Relaxed structures: Mn5CuGe2

A uniaxial stress strained Mn5CuGe2 along [010]. Positive strain is tensile. Indices refer to the conventional cell of the ordered crystal (Amm2). On the hexagonal axes of the simpler crystal in which Cu and Mn aren't told apart, [010] is of the type <11-20>. The atoms and the rest of the lattice relaxed, so that the only stress is the imposed one.

Mn5CuGe2 (Amm2), spin-polarized, relaxed in r2SCAN:
{"group": "Amm2", "cell": {"a": 4.414, "b": 5.505, "c": 9.346}, "sites": [["Cu", "2b", 0.5, 0, 0.8382], ["Ge", "2a", 0, 0, 0.6627], ["Ge", "2b", 0.5, 0, 0.3327], ["Mn", "2a", 0, 0, 0.1646], ["Mn", "4d", 0, 0.2488, 0.4123], ["Mn", "4e", 0.5, 0.2483, 0.0886]]}

Mn5CuGe2 (Amm2), -1% uniaxial strain along [010], spin-polarized, relaxed in r2SCAN:
{"group": "Amm2", "cell": {"a": 4.435, "b": 5.306, "c": 9.439}, "sites": [["Cu", "2b", 0.5, 0, 0.8344], ["Ge", "2a", 0, 0, 0.6637], ["Ge", "2b", 0.5, 0, 0.332], ["Mn", "2a", 0, 0, 0.1682], ["Mn", "4d", 0, 0.2496, 0.415], ["Mn", "4e", 0.5, 0.2472, 0.0858]]}

Mn5CuGe2 (Amm2), -1% uniaxial strain along [010], spin-polarized, relaxed in PBEsol:
{"group": "Amm2", "cell": {"a": 4.122, "b": 5.097, "c": 8.862}, "sites": [["Cu", "2b", 0.5, 0, 0.829], ["Ge", "2a", 0, 0, 0.6684], ["Ge", "2b", 0.5, 0, 0.3338], ["Mn", "2a", 0, 0, 0.1664], ["Mn", "4d", 0, 0.2466, 0.923], ["Mn", "4e", 0.5, 0.2369, 0.0782]]}

Mn5CuGe2 (Amm2), -2% uniaxial strain along [010], spin-polarized, relaxed in r2SCAN:
{"group": "Amm2", "cell": {"a": 4.435, "b": 5.253, "c": 9.438}, "sites": [["Cu", "2b", 0.5, 0, 0.8341], ["Ge", "2a", 0, 0, 0.6636], ["Ge", "2b", 0.5, 0, 0.3319], ["Mn", "2a", 0, 0, 0.1687], ["Mn", "4d", 0, 0.2496, 0.4156], ["Mn", "4e", 0.5, 0.2472, 0.0853]]}

Mn5CuGe2 (Amm2), -2% uniaxial strain along [010], spin-polarized, relaxed in PBEsol:
{"group": "Amm2", "cell": {"a": 4.13, "b": 5.046, "c": 8.893}, "sites": [["Cu", "2b", 0.5, 0, 0.8285], ["Ge", "2a", 0, 0, 0.6691], ["Ge", "2b", 0.5, 0, 0.333], ["Mn", "2a", 0, 0, 0.1674], ["Mn", "4d", 0, 0.2467, 0.9237], ["Mn", "4e", 0.5, 0.2373, 0.0773]]}

Mn5CuGe2 (Amm2), -3% uniaxial strain along [010], spin-polarized, relaxed in r2SCAN:
{"group": "Amm2", "cell": {"a": 4.433, "b": 5.199, "c": 9.417}, "sites": [["Cu", "2b", 0.5, 0, 0.8345], ["Ge", "2a", 0, 0, 0.6632], ["Ge", "2b", 0.5, 0, 0.3321], ["Mn", "2a", 0, 0, 0.1684], ["Mn", "4d", 0, 0.2495, 0.4158], ["Mn", "4e", 0.5, 0.2476, 0.0851]]}

Mn5CuGe2 (Amm2), -3% uniaxial strain along [010], spin-polarized, relaxed in PBEsol:
{"group": "Amm2", "cell": {"a": 4.138, "b": 4.994, "c": 8.924}, "sites": [["Cu", "2b", 0.5, 0, 0.8281], ["Ge", "2a", 0, 0, 0.6697], ["Ge", "2b", 0.5, 0, 0.3323], ["Mn", "2a", 0, 0, 0.1681], ["Mn", "4d", 0, 0.2466, 0.9243], ["Mn", "4e", 0.5, 0.2379, 0.0766]]}

Mn5CuGe2 (Amm2), -3% uniaxial strain along [010], other dimensions held, spin-polarized, relaxed in r2SCAN:
{"group": "Amm2", "cell": {"a": 4.312, "b": 5.199, "c": 9.173}, "sites": [["Cu", "2b", 0.5, 0, 0.8388], ["Ge", "2a", 0, 0, 0.6647], ["Ge", "2b", 0.5, 0, 0.332], ["Mn", "2a", 0, 0, 0.1643], ["Mn", "4d", 0, 0.2484, 0.4122], ["Mn", "4e", 0.5, 0.2484, 0.0878]]}

Mn5CuGe2 (Amm2), -3% uniaxial strain along [010], other dimensions held, spin-polarized, relaxed in PBEsol:
{"group": "Amm2", "cell": {"a": 4.115, "b": 4.994, "c": 8.829}, "sites": [["Cu", "2b", 0.5, 0, 0.8286], ["Ge", "2a", 0, 0, 0.6696], ["Ge", "2b", 0.5, 0, 0.3325], ["Mn", "2a", 0, 0, 0.1677], ["Mn", "4d", 0, 0.2468, 0.9237], ["Mn", "4e", 0.5, 0.2387, 0.0771]]}
